Monoclinic Ga3InBi4 from first principles

This crystal was modelled from Ga3AlN4 (Cm; itself made from GaN by substitution) by replacing Al by In, then replacing N by Bi.

How was it computed?
We optimised the atoms and lattice with plane-wave PBE, keeping the symmetry. For comparison we relaxed it with the machine-learned potential MACE-MPA-0.

Computing times, on virtual CPUs of a shared Intel Xeon (Granite Rapids) server
Method | k-points | One run
PBE | 9×6×9 | 3.5 min on 4 CPUs
r2SCAN+D3(BJ) | 9×6×9 | 3.8 min on 2 CPUs
MACE-MPA-0 | n/a | under 1 s on 1 CPU
One run is the wall time to compute the 8-atom cell from scratch, at fixed geometry with those k-points, plus any analysis of its bands, orbitals and charges, which differs between methods.

The density of states is a broadened average over interpolated bands, and can be 20% or more from the value at the Fermi level itself. The orbitals' densities at the program's own Fermi level add up to more than the PBE density of states. Two such values in three are over 10% too low, and some by half.

Where are the atoms?
The crystal is monoclinic (Cm). Its primitive cell in extended XYZ format, in Å:
8
Lattice="0 4.6181 0 -3.7673 0 7.0647 8.5988 -2.309 0.0304" pbc="T T T"
Bi 6.361 2.309 1.958
Bi 0.009 0 6.02
Bi 4.676 0 5.406
Bi 1.97 2.309 2.585
In -0.625 2.309 1.2
Ga 3.921 2.309 0.575
Ga 2.154 0 4.168
Ga -2.497 0 4.687

What does the calculation predict?
Formation energy (eV/atom): PBE gives 0.035, MACE-MPA-0 gives 0.021
Volume per atom (Å³): PBE gives 35.13, MACE-MPA-0 gives 34.15
Bulk modulus (GPa): MACE-MPA-0 gives 38
Density of states at E_F (states/eV per atom): PBE gives 0.08

It has no band gap in PBE.

What is known of its stability?
At 0 K, MACE-MPA-0 finds no imaginary vibration in a supercell of 64 atoms. In PBE it is unstable against its elements.